Computed properties of SnPb3Ge4 (Pmm2)

SnPb3Ge4 was derived from SnSi3Ge4 (Pmm2; itself made from SiGe by substitution) by replacing Si by Pb.

Method
PBEsol: plane-wave DFT (GPAW), gave the structure
MACE-MPA-0: machine-learned potential, relaxed for itself

Computing times, on virtual CPUs of a shared server
Method | k-points | One run
PBEsol (GPAW) | 9×5×7 | 2.3 min on 4 CPUs
MACE-MPA-0 | n/a | under 1 s on 1 CPU
One run is the wall time to compute the 8-atom cell from scratch, at fixed geometry with those k-points, plus any analysis of its bands, orbitals and charges, which differs between methods.

The density of states is a broadened average over interpolated bands, and can be 20% or more from the value at the Fermi level itself.

Structure
The crystal is orthorhombic (Pmm2). Its primitive cell in extended XYZ format, in Å:
8
Lattice="4.4265 0 0 0 -8.846 0 0 0 -6.2623" pbc="T T T"
Pb 0 -2.24 -6.261
Pb 0 -6.606 -6.261
Pb 2.213 0 -3.13
Ge 2.213 -2.257 -4.675
Ge 0 -4.423 -1.635
Ge 2.213 -6.589 -4.675
Ge 0 0 -1.543
Sn 2.213 -4.423 -3.131

Stability
At 0 K, MACE-MPA-0 finds no imaginary vibration in a supercell of 32 atoms. In PBEsol it is unstable against its elements.

Properties
Formation energy (eV/atom): PBEsol gives 0.207, MACE-MPA-0 gives 0.199
Volume per atom (Å³): PBEsol gives 30.65, MACE-MPA-0 gives 31.25
Bulk modulus (GPa): MACE-MPA-0 gives 33
Density of states at E_F (states/eV per atom): PBEsol gives 0.14

It has no band gap in PBEsol, and the states at the Fermi level are mainly Ge p and Pb p.